Relaxed structures: RbLiSnCl6

In RbLiSnCl6, a fraction x of the Cl atoms was replaced by Br. Every composition used one cell of 9 atoms with 6 of these sites, and the atoms and the lattice relaxed.

RbLiSnCl6 (P312), relaxed in PBEsol (VASP):
{"group": "P312", "cell": {"a": 6.486, "c": 7.279}, "sites": [["Cl", "6l", 0.3729, 0.0108, 0.6939], ["Li", "1d", "1/3", "2/3", 0.5], ["Rb", "1a", 0, 0, 0], ["Sn", "1f", "2/3", "1/3", 0.5]]}

RbLiSnCl6 (P312), relaxed in r2SCAN (VASP):
{"group": "P312", "cell": {"a": 6.511, "c": 7.338}, "sites": [["Cl", "6l", 0.3728, 0.0125, 0.6923], ["Li", "1d", "1/3", "2/3", 0.5], ["Rb", "1a", 0, 0, 0], ["Sn", "1f", "2/3", "1/3", 0.5]]}

RbLiSnCl6 (P312), relaxed in AM05 (SIESTA):
{"group": "P312", "cell": {"a": 6.658, "c": 7.337}, "sites": [["Cl", "6l", 0.379, 0.0133, 0.6959], ["Li", "1d", "1/3", "2/3", 0.5], ["Rb", "1a", 0, 0, 0], ["Sn", "1f", "2/3", "1/3", 0.5]]}

RbLiSnBrCl5 (P1), relaxed in PBEsol (VASP):
9
Lattice="6.4446 -0.0238 -0.2429 -3.2431 5.7644 0.1408 -0.2686 0.0248 7.3315" pbc="T T T"
Rb 2.963 5.727 -0.011
Cl 4.212 3.53 2.047
Cl 3.873 0.071 2.116
Cl 1.07 2.107 2.186
Sn 3.109 1.925 3.546
Li -0.1 3.821 3.629
Cl 2.062 3.668 4.924
Cl -1.258 2.112 5.085
Br 2.245 0.075 5.152

RbLiSnBrCl5 (P1), relaxed in r2SCAN (VASP):
9
Lattice="6.4601 -0.0337 -0.2681 -3.2594 5.8075 0.1584 -0.2961 0.0314 7.3813" pbc="T T T"
Rb 2.93 5.754 -0.024
Cl 4.192 3.544 2.048
Cl 3.871 0.076 2.135
Cl 1.055 2.103 2.209
Sn 3.103 1.936 3.557
Li -0.111 3.852 3.662
Cl 2.071 3.691 4.933
Cl -1.272 2.133 5.111
Br 2.239 0.099 5.187

RbLiSnBrCl5 (P1), relaxed in AM05 (SIESTA):
9
Lattice="6.6176 -0.0235 -0.2696 -3.3293 5.9046 0.1572 -0.303 0.0289 7.4099" pbc="T T T"
Rb 3.021 5.868 0.02
Cl 4.326 3.569 2.033
Cl 3.922 0.08 2.115
Cl 1.118 2.192 2.185
Sn 3.181 1.973 3.573
Li -0.114 3.911 3.671
Cl 2.118 3.745 4.967
Br 2.313 0.103 5.199
Cl -1.327 2.175 5.157

RbLiSnBr3Cl3 (P1), relaxed in PBEsol (VASP):
9
Lattice="6.6371 -0.0484 -0.0203 -3.3605 5.8317 0.0633 -0.0225 0.0679 7.4214" pbc="T T T"
Br 1.207 2.01 2.229
Br -2.138 3.726 2.181
Cl 4.272 0.069 2.412
Sn 3.338 1.945 3.722
Li 0.053 3.918 3.786
Cl -1.283 2.258 5.143
Cl 2.169 3.637 5.098
Br 2.509 0.081 5.356
Rb 2.868 5.83 7.351

RbLiSnBr3Cl3 (P1), relaxed in r2SCAN (VASP):
9
Lattice="6.6729 -0.0615 -0.0316 -3.3899 5.8842 0.0765 -0.0352 0.0778 7.4481" pbc="T T T"
Br 1.219 2.008 2.235
Br 4.5 3.686 2.153
Cl 4.288 0.076 2.439
Sn 3.348 1.959 3.736
Li 0.044 3.95 3.796
Cl 2.189 3.669 5.098
Cl -1.299 2.287 5.157
Br 2.511 0.108 5.387
Rb 2.828 5.876 7.386

RbLiSnBr3Cl3 (P1), relaxed in AM05 (SIESTA):
9
Lattice="6.8133 -0.0472 0.0029 -3.4474 5.9748 0.0672 0.0032 0.0888 7.508" pbc="T T T"
Br 4.632 3.745 2.201
Br 1.286 2.073 2.268
Cl 4.39 0.098 2.458
Sn 3.438 2.006 3.784
Li 0.069 4.021 3.836
Cl 5.472 2.309 5.224
Cl 2.227 3.705 5.186
Br 2.631 0.11 5.442
Rb 2.962 5.994 7.428

RbLiSnBr5Cl (P1), relaxed in PBEsol (VASP):
9
Lattice="6.7817 0.0827 -0.0522 -3.3191 5.8671 -0.1103 -0.0577 -0.1737 7.5789" pbc="T T T"
Rb 0.077 0.143 0.13
Br 4.576 3.606 2.111
Br 0.844 5.816 2.054
Cl 1.308 2.107 2.345
Sn 3.37 1.913 3.714
Li 0.027 3.798 3.661
Br 2.411 0.015 5.244
Br 5.554 2.05 5.155
Br 2.234 3.739 5.199

RbLiSnBr5Cl (P1), relaxed in r2SCAN (VASP):
9
Lattice="6.8401 0.0899 -0.0527 -3.342 5.9144 -0.1173 -0.0586 -0.1837 7.6139" pbc="T T T"
Rb 0.088 0.148 0.124
Br 4.592 3.634 2.122
Br 0.865 5.881 2.06
Cl 1.331 2.111 2.37
Sn 3.4 1.928 3.733
Li 0.025 3.823 3.655
Br 5.589 2.062 5.17
Br 2.269 3.756 5.223
Br 2.44 0.03 5.266

RbLiSnBr5Cl (P1), relaxed in AM05 (SIESTA):
9
Lattice="6.9556 0.0793 -0.0477 -3.4091 6.0206 -0.1124 -0.0535 -0.1761 7.6566" pbc="T T T"
Rb 0.081 0.153 0.168
Br 4.702 3.657 2.128
Br 0.816 5.987 2.057
Cl 1.373 2.194 2.352
Li 0.033 3.896 3.697
Sn 3.459 1.96 3.757
Br 5.67 2.101 5.214
Br 2.496 0.031 5.3
Br 2.297 3.797 5.266

RbLiSnBr6 (P312), relaxed in PBEsol (VASP):
{"group": "P312", "cell": {"a": 6.867, "c": 7.659}, "sites": [["Br", "6l", 0.3694, 0.0074, 0.6977], ["Li", "1d", "1/3", "2/3", 0.5], ["Rb", "1a", 0, 0, 0], ["Sn", "1f", "2/3", "1/3", 0.5]]}

RbLiSnBr6 (P312), relaxed in r2SCAN (VASP):
{"group": "P312", "cell": {"a": 6.929, "c": 7.698}, "sites": [["Br", "6l", 0.3705, 0.0106, 0.6968], ["Li", "1d", "1/3", "2/3", 0.5], ["Rb", "1a", 0, 0, 0], ["Sn", "1f", "2/3", "1/3", 0.5]]}

RbLiSnBr6 (P312), relaxed in AM05 (SIESTA):
{"group": "P312", "cell": {"a": 7.045, "c": 7.736}, "sites": [["Br", "6l", 0.3758, 0.0104, 0.699], ["Li", "1d", "1/3", "2/3", 0.5], ["Rb", "1a", 0, 0, 0], ["Sn", "1f", "2/3", "1/3", 0.5]]}
